Computed properties of Al3B3N5As (Amm2)

This crystal was derived from Al3B3N5P (Amm2; itself made from BN by substitution) by replacing P by As.

Quantum ESPRESSO relaxed the cell in rev-vdW-DF2, with GBRV 1.5 ultrasoft PBE pseudopotentials, cutoffs of 40 Ry for the orbitals and 320 Ry for the density, and Gaussian smearing of 0.1 eV. That geometry also served for r2SCAN+rVV10 (VASP) and PBEsol (VASP).

Computing times, on virtual CPUs of a shared server
Method | k-points | One run
rev-vdW-DF2 (Quantum ESPRESSO) | 10×10×5 | 2 min on 8 CPUs
PBEsol (VASP) | 10×10×5 | not given
r2SCAN+rVV10 (VASP) | 10×10×5 | not given
One run is the wall time to compute the 12-atom cell from scratch, at fixed geometry with those k-points, plus any analysis of its bands, orbitals and charges, which differs between methods.

A machine-learned potential finds that this structure, once disturbed, distorts and gains at least 351 meV per atom.

{"space_group": "Amm2 (No. 38)", "abc_angstrom": [6.447, 3.028, 15.716], "angles": [90, 90, 90], "sites": [["B", "2b", 0.5, 0, 0.5561], ["B", "2a", 0, 0, 0.6492], ["B", "2b", 0.5, 0, 0.2068], ["N", "2a", 0, 0, 0.5618], ["N", "2b", 0.5, 0, 0.4595], ["N", "2a", 0, 0, 0.9025], ["N", "2b", 0.5, 0, 0.7579], ["N", "2b", 0.5, 0, 0.1077], ["Al", "2a", 0, 0, 0.0116], ["Al", "2a", 0, 0, 0.3518], ["Al", "2b", 0.5, 0, 0.8864], ["As", "2a", 0, 0, 0.2153]]}

Property | Method and value
Band gap (eV) | rev-vdW-DF2 gives 0.79, r2SCAN+rVV10 gives 1.06, PBEsol gives 0.73
Volume per atom (Å³) | rev-vdW-DF2 gives 12.78
Harmonic-mean electron mass (m_e) | PBEsol gives 0.393

In rev-vdW-DF2 the gap is nearly direct; the valence edge is mainly As p.